Relaxed structures: TaTiNb4Ge4

Biaxial strain was applied to TaTiNb4Ge4 in the (110) plane. Positive strain is tensile. The atoms and the rest of the lattice relaxed, so that the only stress is the imposed one.

TaTiNb4Ge4 (P4/m), +0.75% biaxial strain in the (110) plane, relaxed in r2SCAN (VASP):
{"group": "P2/m", "cell": {"a": 6.81, "b": 3.591, "c": 6.816, "beta": 90.74}, "sites": [["Ge", "2m", 0.1368, 0, 0.6293], ["Ge", "2m", 0.3713, 0, 0.1371], ["Nb", "2n", 0.1678, 0.5, 0.3278], ["Nb", "2n", 0.3274, 0.5, 0.8341], ["Ta", "1a", 0, 0, 0], ["Ti", "1g", 0.5, 0, 0.5]]}

TaTiNb4Ge4 (P4/m), +0.75% biaxial strain in the (110) plane, relaxed in PBEsol (VASP):
{"group": "P2/m", "cell": {"a": 6.78, "b": 3.556, "c": 6.784, "beta": 90.74}, "sites": [["Ge", "2m", 0.1375, 0, 0.6293], ["Ge", "2m", 0.3711, 0, 0.1377], ["Nb", "2n", 0.1667, 0.5, 0.328], ["Nb", "2n", 0.3282, 0.5, 0.8346], ["Ta", "1a", 0, 0, 0], ["Ti", "1g", 0.5, 0, 0.5]]}

TaTiNb4Ge4 (P4/m), +1.5% biaxial strain in the (110) plane, relaxed in r2SCAN (VASP):
{"group": "P2/m", "cell": {"a": 6.814, "b": 3.617, "c": 6.828, "beta": 91.47}, "sites": [["Ge", "2m", 0.1368, 0, 0.6298], ["Ge", "2m", 0.3715, 0, 0.1374], ["Nb", "2n", 0.1688, 0.5, 0.3278], ["Nb", "2n", 0.327, 0.5, 0.8352], ["Ta", "1a", 0, 0, 0], ["Ti", "1g", 0.5, 0, 0.5]]}

TaTiNb4Ge4 (P4/m), +1.5% biaxial strain in the (110) plane, relaxed in PBEsol (VASP):
{"group": "P2/m", "cell": {"a": 6.787, "b": 3.582, "c": 6.794, "beta": 91.47}, "sites": [["Ge", "2m", 0.1376, 0, 0.6297], ["Ge", "2m", 0.3712, 0, 0.1379], ["Nb", "2n", 0.1673, 0.5, 0.3277], ["Nb", "2n", 0.3282, 0.5, 0.8352], ["Ta", "1a", 0, 0, 0], ["Ti", "1g", 0.5, 0, 0.5]]}

TaTiNb4Ge4 (P4/m), +2.25% biaxial strain in the (110) plane, relaxed in r2SCAN (VASP):
{"group": "P2/m", "cell": {"a": 6.822, "b": 3.644, "c": 6.839, "beta": 92.18}, "sites": [["Ge", "2m", 0.137, 0, 0.6303], ["Ge", "2m", 0.3716, 0, 0.1376], ["Nb", "2n", 0.1695, 0.5, 0.3275], ["Nb", "2n", 0.3269, 0.5, 0.836], ["Ta", "1a", 0, 0, 0], ["Ti", "1g", 0.5, 0, 0.5]]}

TaTiNb4Ge4 (P4/m), +2.25% biaxial strain in the (110) plane, relaxed in PBEsol (VASP):
{"group": "P2/m", "cell": {"a": 6.794, "b": 3.608, "c": 6.804, "beta": 92.18}, "sites": [["Ge", "2m", 0.1378, 0, 0.6301], ["Ge", "2m", 0.3713, 0, 0.1381], ["Nb", "2n", 0.1679, 0.5, 0.3274], ["Nb", "2n", 0.3281, 0.5, 0.8359], ["Ta", "1a", 0, 0, 0], ["Ti", "1g", 0.5, 0, 0.5]]}

TaTiNb4Ge4 (P4/m), +2.25% biaxial strain in the (110) plane, other dimensions held, relaxed in r2SCAN (VASP):
{"group": "P2/m", "cell": {"a": 6.883, "b": 3.644, "c": 6.883, "beta": 91.27}, "sites": [["Ge", "2m", 0.1375, 0, 0.3706], ["Ge", "2m", 0.3699, 0, 0.8627], ["Nb", "2n", 0.1649, 0.5, 0.6723], ["Nb", "2n", 0.3273, 0.5, 0.1673], ["Ta", "1a", 0, 0, 0], ["Ti", "1g", 0.5, 0, 0.5]]}

TaTiNb4Ge4 (P4/m), +2.25% biaxial strain in the (110) plane, other dimensions held, relaxed in PBEsol (VASP):
{"group": "P2/m", "cell": {"a": 6.852, "b": 3.608, "c": 6.852, "beta": 91.27}, "sites": [["Ge", "2m", 0.1381, 0, 0.3704], ["Ge", "2m", 0.3699, 0, 0.862], ["Nb", "2n", 0.1645, 0.5, 0.6714], ["Nb", "2n", 0.3276, 0.5, 0.1661], ["Ta", "1a", 0, 0, 0], ["Ti", "1g", 0.5, 0, 0.5]]}
